PtLiSb3 (I4mm)

PtLiSb3 was modelled from PtZnSb3 (I4mm; itself made from Nb3Au2 by substitution) by replacing Zn by Li.

Our DFT code relaxed the cell in PBE+D3(BJ), with our DFT code's soft PAW datasets, plane waves to 420 eV, Gaussian smearing of 0.1 eV.

Computing times, on virtual CPUs of a shared Intel Xeon (Granite Rapids) server
Method | k-points | One run
PBE+D3(BJ) (our DFT code) | 9×9×9 | 60 s on 1 CPU
r2SCAN+SOC (our DFT code) | 9×9×9 | 6.9 min on 1 CPU
One run is the wall time to compute the 5-atom cell from scratch, at fixed geometry with those k-points, plus any analysis of its bands, orbitals and charges, which differs between methods.

A machine-learned potential finds that this structure, once disturbed, distorts and gains at least 16 meV per atom. The density of states is a broadened average over interpolated bands, and can be 20% or more from the value at the Fermi level itself.

The crystal is tetragonal, I4mm (No. 107), with a = 3.530 Å, c = 16.449 Å. Its sites are Li 2a (0, 0, 0.7940); Sb 2a (0, 0, 0.9888), 2a (0, 0, 0.6303), 2a (0, 0, 0.3768); Pt 2a (0, 0, 0.2102).

Method | Formation energy (eV/atom) | Volume per atom (Å³) | Density of states at E_F (states/eV per atom)
PBE+D3(BJ) | −0.191 | 20.49 | 0.49

It has no band gap in PBE+D3(BJ). Local-orbital LDA in the program SIESTA has no result, as its relaxation didn't settle in 14 steps. Local-orbital optB88-vdW in the program CP2K has no result, as its relaxation didn't settle in 14 steps.